Tetragonal Co2PdSi2 from first principles

The starting structure is a calculated one from the Alexandria database (agm003017396).

How was it computed?
Structure relaxed by r2SCAN in our DFT code. Also run on that structure: the hybrid HSE06 (our DFT code). Relaxed separately: PBEsol (our DFT code) and the machine-learned potential PET-OMat-S.

Computing times, on virtual CPUs of a shared AMD EPYC server
Method | k-points | One run
r2SCAN (our DFT code) | 5×5×13 | 35 s on 1 CPU
r2SCAN (VASP) | 5×5×13 | not given
PBEsol (our DFT code) | 5×5×13 | 21 s on 1 CPU
r2SCAN+rVV10 (our DFT code) | 5×5×13 | 33 s on 1 CPU
r2SCAN-L (VASP) | 5×5×13 | not given
HSE06 (our DFT code) | 5×5×12 | 54 s on 6 CPUs
PET-OMat-S | n/a | under 1 s on 1 CPU
PBEsol+DMFT (w2dynamics) | 14×6×6 | not given
One run is the wall time to compute the 10-atom cell from scratch, at fixed geometry with those k-points, plus any analysis of its bands, orbitals and charges, which differs between methods. DMFT's k-points and times are for primitive cells, which can have fewer atoms, and one run covers its bands and all the iterations of its loop.

The properties listed below are for a state with no moment on Co. HSE06 tends to make a metal's bands too wide and its moments too large, so a GGA is often nearer to measurement. The density of states is a broadened average over interpolated bands, and can be 20% or more from the value at the Fermi level itself.

Where are the atoms?
The crystal is tetragonal (P4/mbm). Its primitive cell in fractional coordinates:
a, b, c = 6.626, 6.626, 2.624 Å; α, β, γ = 90°, 90°, 90°
Si 0.3493 0.8493 0.5
Si 0.6507 0.1507 0.5
Si 0.1507 0.3493 0.5
Si 0.8493 0.6507 0.5
Co 0.1417 0.6417 0
Co 0.8583 0.3583 0
Co 0.3583 0.1417 0
Co 0.6417 0.8583 0
Pd 0 0 0.5
Pd 0.5 0.5 0.5

What does the calculation predict?
Property | r2SCAN | HSE06 | PBEsol | PET-OMat-S
Formation energy (eV/atom) | −0.424 | n/a | −0.616 | −0.531
Volume per atom (Å³) | 11.52 | n/a | 11.46 | 11.87
Bulk modulus (GPa) | n/a | n/a | 231 | 202
Density of states at E_F (states/eV per atom) | 0.51 | 0.36 | 0.55 | n/a
Shear modulus (GPa) | n/a | n/a | 96 | 90
Debye temperature from elasticity (K) | n/a | n/a | 509 | 494
Highest phonon at Γ (cm⁻¹) | n/a | n/a | 427 | 412

It has no band gap in r2SCAN, and the states at the Fermi level are mainly Co d. It has none in HSE06 either. Dynamical mean-field theory (PBEsol+DMFT in w2dynamics; U = 7.3 eV and J = 0.88 eV on Co d) describes the paramagnet at 600 K. Such results depend on U and J. The paramagnet is a Fermi liquid. It has a mass enhancement of 1.3 and no large unscreened d moment.

What is known of its stability?
At 0 K, PBEsol finds no imaginary vibration at the zone centre.